Ba4CuAgAu8Sb6 (I-42m)

This crystal was derived from Ba2AgAu4Sb3 (P-4m2) by replacing 50% of the Ag by Cu in an ordered pattern.

r2SCAN: meta-GGA DFT (VASP), gave the structure
PBEsol: plane-wave DFT (VASP), relaxed for itself
MACE-MPA-0: machine-learned potential, relaxed for itself

Computing times, on virtual CPUs of a shared AMD EPYC server
Method | k-points | One run
r2SCAN (VASP) | 5×5×5 | not given
r2SCAN (GPAW) | 5×5×5 | 3.1 h on 8 CPUs
PBEsol (VASP) | 5×5×5 | not given
MS-B86bl (VASP) | 5×5×5 | not given
HSE06 (VASP) | 3×3×3 | not given
MACE-MPA-0 | n/a | under 1 s on 1 CPU
One run is the wall time to compute the 20-atom cell from scratch, at fixed geometry with those k-points, plus any analysis of its bands, orbitals and charges, which differs between methods.

The crystal is tetragonal (I-42m). Its primitive cell in fractional coordinates:
a, b, c = 6.803, 6.803, 12.062 Å; α, β, γ = 106.38°, 106.38°, 90°
Cu 0 0 0
Ag 0.5 0.5 0
Sb 0.5 0 0
Sb 0 0.5 0
Sb 0.934 0.4324 0.3664
Sb 0.4324 0.934 0.3664
Sb 0.066 0.066 0.6336
Sb 0.5676 0.5676 0.6336
Ba 0.1244 0.624 0.7484
Ba 0.624 0.1244 0.7484
Ba 0.8756 0.8756 0.2516
Ba 0.376 0.376 0.2516
Au 0.25 0.75 0.5
Au 0.75 0.25 0.5
Au 0.7497 0.7497 0.4993
Au 0.2503 0.2503 0.5007
Au 0.8207 0.2983 0.119
Au 0.2983 0.8207 0.119
Au 0.1793 0.1793 0.881
Au 0.7017 0.7017 0.881

Formation energy (eV/atom): r2SCAN gives −0.636, PBEsol gives −0.577, MACE-MPA-0 gives −0.569
Volume per atom (Å³): r2SCAN gives 25.60, PBEsol gives 24.70, MACE-MPA-0 gives 26.36

It has no band gap in r2SCAN.

At 0 K, MACE-MPA-0 finds it unstable, with imaginary vibration at the zone centre (down to 27i cm⁻¹).